Relaxed structures: CrMn2GaN

Biaxial strain was applied to CrMn2GaN in the (001) plane. Positive strain is tensile. The atoms and the rest of the lattice relaxed, so that the only stress is the imposed one.

CrMn2GaN (P4/mmm), spin-polarized, relaxed in LDA:
{"group": "P4/mmm", "cell": {"a": 3.714, "c": 7.404}, "sites": [["Cr", "2f", 0, 0.5, 0], ["Ga", "2g", 0, 0, 0.2541], ["Mn", "2e", 0, 0.5, 0.5], ["Mn", "2h", 0.5, 0.5, 0.2518], ["N", "1c", 0.5, 0.5, 0], ["N", "1d", 0.5, 0.5, 0.5]]}

CrMn2GaN (P4/mmm), -1% biaxial strain in the (001) plane, spin-polarized, relaxed in LDA:
{"group": "P4/mmm", "cell": {"a": 3.677, "c": 7.442}, "sites": [["Cr", "2f", 0, 0.5, 0], ["Ga", "2g", 0, 0, 0.2543], ["Mn", "2e", 0, 0.5, 0.5], ["Mn", "2h", 0.5, 0.5, 0.2519], ["N", "1c", 0.5, 0.5, 0], ["N", "1d", 0.5, 0.5, 0.5]]}

CrMn2GaN (P4/mmm), -2% biaxial strain in the (001) plane, spin-polarized, relaxed in LDA:
{"group": "P4/mmm", "cell": {"a": 3.64, "c": 7.482}, "sites": [["Cr", "2f", 0, 0.5, 0], ["Ga", "2g", 0, 0, 0.2544], ["Mn", "2e", 0, 0.5, 0.5], ["Mn", "2h", 0.5, 0.5, 0.2519], ["N", "1c", 0.5, 0.5, 0], ["N", "1d", 0.5, 0.5, 0.5]]}

CrMn2GaN (P4/mmm), -3% biaxial strain in the (001) plane, spin-polarized, relaxed in LDA:
{"group": "P4/mmm", "cell": {"a": 3.603, "c": 7.523}, "sites": [["Cr", "2f", 0, 0.5, 0], ["Ga", "2g", 0, 0, 0.2545], ["Mn", "2e", 0, 0.5, 0.5], ["Mn", "2h", 0.5, 0.5, 0.2519], ["N", "1c", 0.5, 0.5, 0], ["N", "1d", 0.5, 0.5, 0.5]]}

CrMn2GaN (P4/mmm), -3% biaxial strain in the (001) plane, other dimensions held, spin-polarized, relaxed in LDA:
{"group": "P4/mmm", "cell": {"a": 3.603, "c": 7.404}, "sites": [["Cr", "2f", 0, 0.5, 0], ["Ga", "2g", 0, 0, 0.2547], ["Mn", "2e", 0, 0.5, 0.5], ["Mn", "2h", 0.5, 0.5, 0.2516], ["N", "1c", 0.5, 0.5, 0], ["N", "1d", 0.5, 0.5, 0.5]]}
